Relaxed structures: Sr2Sn2Bi

The outermost plane of Sn on both faces of a (110) film of Sr2Sn2Bi was replaced by Ge, Cd or In. The film has 10 atoms in its cell. They relaxed, at the in-plane lattice that an earlier step gave it.

A (110) film of Sr2Sn2Bi, about 9 Å thick (on the ordered crystal's own axes), relaxed in PBEsol:
10
Lattice="4.5263 0 0 0 8.25 0 0 0 20.6465" pbc="T T F"
Sr 0 6.757 6.804
Sn 2.263 3.797 6.934
Bi 2.263 0.777 8.127
Sn 2.263 5.783 8.996
Sr 0 3.079 9.663
Sr 0 7.658 10.983
Sn 2.263 4.954 11.65
Bi 2.263 1.71 12.52
Sn 2.263 6.94 13.712
Sr 0 3.98 13.843

A (110) film of Sr2Sn2Bi, about 9 Å thick (on the ordered crystal's own axes), with Ge for the outermost Sn, relaxed in PBEsol:
10
Lattice="4.5263 0 0 0 8.25 0 0 0 20.0392" pbc="T T F"
Sr 0 6.455 6.402
Ge 2.263 4.035 6.795
Bi 2.263 0.47 7.926
Sn 2.263 5.799 8.714
Sr 0 3.024 9.112
Sr 0 7.713 10.927
Sn 2.263 4.938 11.325
Bi 2.263 2.017 12.113
Ge 2.263 6.702 13.244
Sr 0 4.282 13.637

A (110) film of Sr2Sn2Bi, about 9 Å thick (on the ordered crystal's own axes), with Cd for the outermost Sn, relaxed in PBEsol:
10
Lattice="4.5263 0 0 0 8.25 0 0 0 20.0392" pbc="T T F"
Sr 0 7.046 6.634
Cd 2.263 3.639 6.716
Bi 2.263 0.855 7.862
Sn 2.263 5.82 8.701
Sr 0 3.094 9.408
Sr 0 7.643 10.631
Sn 2.263 4.917 11.339
Bi 2.263 1.632 12.177
Cd 2.263 7.098 13.324
Sr 0 3.691 13.405

A (110) film of Sr2Sn2Bi, about 9 Å thick (on the ordered crystal's own axes), with In for the outermost Sn, relaxed in PBEsol:
10
Lattice="4.5263 0 0 0 8.25 0 0 0 20.0392" pbc="T T F"
In 2.263 3.713 6.458
Sr 0 6.99 6.595
Bi 2.263 0.888 7.834
Sn 2.263 5.756 8.701
Sr 0 3.067 9.406
Sr 0 7.67 10.633
Sn 2.263 4.981 11.338
Bi 2.263 1.599 12.205
Sr 0 3.747 13.444
In 2.263 7.024 13.581
